Relaxed structures: OsS2

The amount of Ta in OsS2 was varied, by putting it in place of one Os atom in cells of 24 and 12 atoms. In each cell the atoms and the lattice relaxed.

Ta substituting for Os in OsS2 (Pa-3), 12.5% Ta, spin-polarized, relaxed in PBE (Quantum ESPRESSO):
{"group": "R-3", "cell": {"a": 8.087, "c": 19.776}, "sites": [["Os", "3a", 0, 0, 0], ["Os", "9d", 0, 0.5, 0.5], ["Os", "9e", 0, 0.5, 0], ["S", "6c", 0, 0, 0.1908], ["S", "6c", 0, 0, 0.3093], ["S", "18f", 0.0053, 0.7539, 0.063], ["S", "18f", 0.008, 0.7462, 0.5652], ["Ta", "3b", 0, 0, 0.5]]}

Ta substituting for Os in OsS2 (Pa-3), 25% Ta, spin-polarized, relaxed in PBE (Quantum ESPRESSO):
{"group": "R-3", "cell": {"a": 8.191, "c": 9.949}, "sites": [["Os", "9e", 0, 0.5, 0], ["S", "6c", 0, 0, 0.3781], ["S", "18f", 0.003, 0.745, 0.1265], ["Ta", "3a", 0, 0, 0]]}
